Relaxed structures: InSbSeTe2

In a sheet of InSbSeTe2, every In atom was replaced by Sc, Ga or Bi. Each began in the structure of InSbSeTe2, and the atoms and the in-plane lattice relaxed within its symmetry.

A sheet of GaSbSeTe2, unstable to distortion according to a learned potential, relaxed in PBE (GPAW):
5
Lattice="4.105 0 0 -2.0525 3.555 0 0 0 19.6153" pbc="T T F"
Te 0 2.37 6.547
Ga 2.052 1.185 7.909
Se 0 0 9.612
Sb 0 2.37 11.43
Te 2.052 1.185 13.216

A sheet of BiSbSeTe2, held on the lattice of InSbSeTe2, relaxed in PBE (GPAW):
5
Lattice="4.2255 0 0 -2.1128 3.6594 0 0 0 19.8127" pbc="T T F"
Te 0 2.44 6.172
Bi 2.113 1.22 7.989
Se 0 0 9.909
Sb 0 2.44 11.716
Te 2.113 1.22 13.45
